Relaxed structures: Ba3Mn2WO9

One point defect at a time was put into Ba3Mn2WO9: O vacancy (next to 1 Mn and 1 W); Mn vacancy; Li interstitial. The perfect cell has 30 atoms. Its lattice was held, and the atoms relaxed.

Ba3Mn2WO9 (P-3m1), spin-polarized, relaxed in r2SCAN:
{"group": "P-3m1", "cell": {"a": 5.689, "c": 7.0}, "sites": [["Ba", "1a", 0, 0, 0], ["Ba", "2d", "1/3", "2/3", 0.325], ["Mn", "2d", "1/3", "2/3", 0.8466], ["O", "3e", 0, 0.5, 0], ["O", "6i", 0.1602, 0.3204, 0.6587], ["W", "1b", 0, 0, 0.5]]}

Ba3Mn2WO9 (P-3m1), spin-polarized, relaxed in PBEsol:
{"group": "P-3m1", "cell": {"a": 5.64, "c": 6.941}, "sites": [["Ba", "1a", 0, 0, 0], ["Ba", "2d", "1/3", "2/3", 0.3234], ["Mn", "2d", "1/3", "2/3", 0.8456], ["O", "3e", 0, 0.5, 0], ["O", "6i", 0.1615, 0.3229, 0.66], ["W", "1b", 0, 0, 0.5]]}

A neutral O vacancy (next to 1 Mn and 1 W) in Ba3Mn2WO9 (P-3m1), 30-atom cell, spin-polarized, relaxed in r2SCAN:
29
Lattice="5.6887 0 0 -2.8443 4.9265 0 0 0 14.0003" pbc="T T T"
O 1.397 2.478 0.032
Mn 2.825 1.653 1.039
Ba -0.022 3.297 2.179
O 4.269 0.82 2.38
O 1.401 0.719 2.517
O 2.922 3.354 2.517
W 5.579 0.063 3.425
O 0.029 1.55 4.631
O 1.516 4.126 4.631
Ba 2.826 1.653 4.804
Mn 0.058 3.251 5.95
O -1.384 2.486 6.947
O -0.001 4.882 6.947
O 1.514 2.41 7.044
Ba -2.825 4.915 7.027
Mn 2.879 1.622 8.092
O 4.309 0.797 9.35
Ba 0.006 3.281 9.259
O 1.356 0.785 9.404
O 2.842 3.36 9.404
W 5.681 0.004 10.487
O -0.028 1.59 11.595
O -1.51 4.156 11.609
O 1.453 4.156 11.595
Ba 2.831 1.65 11.718
Mn -0.018 3.294 12.892
Ba 5.679 0.005 13.92
O -1.432 2.483 13.995
O -0.022 4.925 13.995

A neutral O vacancy (next to 1 Mn and 1 W) in Ba3Mn2WO9 (P-3m1), 30-atom cell, spin-polarized, relaxed in PBEsol:
29
Lattice="5.6402 0 0 -2.8201 4.8846 0 0 0 13.8813" pbc="T T T"
O 1.367 2.467 0.006
Mn 2.792 1.644 1.029
Ba -0.027 3.272 2.15
O 4.226 0.817 2.331
O 1.397 0.73 2.467
O 2.887 3.31 2.467
W 5.526 0.066 3.394
O 0.033 1.545 4.607
O 1.498 4.083 4.607
Ba 2.805 1.637 4.769
Mn 0.057 3.223 5.898
O -1.367 2.464 6.893
O 0.003 4.837 6.893
O 1.512 2.383 6.989
Ba -2.801 4.873 6.98
Mn 2.855 1.608 8.049
Ba 0.008 3.252 9.181
O 1.365 0.785 9.32
O 4.263 0.795 9.264
O 2.823 3.31 9.32
W 5.635 0.003 10.411
O -0.024 1.599 11.523
O -1.47 4.105 11.539
O 1.423 4.106 11.523
Ba 2.807 1.636 11.622
Mn -0.022 3.269 12.764
Ba 5.628 0.007 13.805
O -1.416 2.47 13.858
O -0.027 4.876 13.858

A neutral Mn vacancy in Ba3Mn2WO9 (P-3m1), 30-atom cell, spin-polarized, relaxed in r2SCAN:
29
Lattice="5.6887 0 0 -2.8443 4.9265 0 0 0 14.0003" pbc="T T T"
Mn 2.844 1.642 1.146
O 1.461 0.844 2.154
O 4.228 0.844 2.154
O 2.844 3.239 2.154
Ba 0 3.284 2.258
W 0 0 3.445
O 0 1.532 4.38
O -1.517 4.16 4.38
O 1.517 4.16 4.38
Ba 2.844 1.642 4.922
Ba 0 0 6.963
O 2.844 0.152 7.235
O 1.554 2.387 7.235
O 4.135 2.387 7.235
Mn 2.844 1.642 8.138
Ba 0 3.284 9.173
O 1.355 0.782 9.527
O 4.334 0.782 9.527
O 2.844 3.362 9.527
W 0 0 10.551
O 0 1.629 11.723
O -1.434 4.112 11.723
O 1.434 4.112 11.723
Ba 2.844 1.642 11.753
Mn 0 3.284 12.911
O -1.399 2.476 13.934
O 1.399 2.476 13.934
O 0 4.9 13.934
Ba 0 0 13.966

A neutral Mn vacancy in Ba3Mn2WO9 (P-3m1), 30-atom cell, spin-polarized, relaxed in PBEsol:
29
Lattice="5.6402 0 0 -2.8201 4.8846 0 0 0 13.8813" pbc="T T T"
Mn 2.82 1.628 1.13
O 1.436 0.829 2.154
O 4.204 0.829 2.154
O 2.82 3.226 2.154
Ba 0 3.256 2.258
W 0 0 3.422
O 0 1.536 4.379
O -1.49 4.117 4.379
O 1.49 4.117 4.379
Ba 2.82 1.628 4.835
Ba 0 0 6.887
O 2.82 0.146 7.172
O 1.536 2.369 7.172
O 4.104 2.369 7.172
Mn 2.82 1.628 8.057
Ba 0 3.256 9.124
O 1.361 0.786 9.412
O 4.279 0.786 9.412
O 2.82 3.313 9.412
W 0 0 10.455
O 0 1.612 11.607
O -1.424 4.078 11.607
O 1.424 4.078 11.607
Ba 2.82 1.628 11.651
Mn 0 3.256 12.809
O -1.396 2.451 13.818
O 1.396 2.451 13.818
O 0 4.868 13.818
Ba 0 0 13.857

A neutral Li interstitial in Ba3Mn2WO9 (P-3m1), 30-atom cell, spin-polarized, relaxed in r2SCAN:
{"group": "C2/m", "cell": {"a": 9.853, "b": 5.689, "c": 14.0, "beta": 90.0}, "sites": [["Ba", "4i", 0.0142, 0, 0.754], ["Ba", "4i", 0.1621, 0.5, 0.0871], ["Ba", "4i", 0.1956, 0.5, 0.607], ["Li", "2d", 0, 0.5, 0.5], ["Mn", "4i", 0.1535, 0.5, 0.3225], ["Mn", "4i", 0.1751, 0.5, 0.833], ["O", "4i", 0.017, 0.5, 0.7542], ["O", "4i", 0.158, 0, 0.0804], ["O", "4i", 0.1644, 0, 0.5717], ["O", "8j", 0.0694, 0.2489, 0.4194], ["O", "8j", 0.0827, 0.2387, 0.9225], ["O", "8j", 0.2379, 0.2526, 0.2471], ["W", "2a", 0, 0, 0], ["W", "2c", 0, 0, 0.5]]}

A neutral Li interstitial in Ba3Mn2WO9 (P-3m1), 30-atom cell, spin-polarized, relaxed in PBEsol:
{"group": "C2/m", "cell": {"a": 9.769, "b": 5.64, "c": 13.881, "beta": 90.0}, "sites": [["Ba", "4i", 0.0128, 0, 0.7538], ["Ba", "4i", 0.1626, 0.5, 0.0871], ["Ba", "4i", 0.196, 0.5, 0.6073], ["Li", "2d", 0, 0.5, 0.5], ["Mn", "4i", 0.1554, 0.5, 0.3235], ["Mn", "4i", 0.1734, 0.5, 0.8338], ["O", "4i", 0.0143, 0.5, 0.754], ["O", "4i", 0.1604, 0, 0.0807], ["O", "4i", 0.1652, 0, 0.575], ["O", "8j", 0.0718, 0.2513, 0.4181], ["O", "8j", 0.0835, 0.2426, 0.9208], ["O", "8j", 0.2396, 0.2509, 0.2459], ["W", "2a", 0, 0, 0], ["W", "2c", 0, 0, 0.5]]}
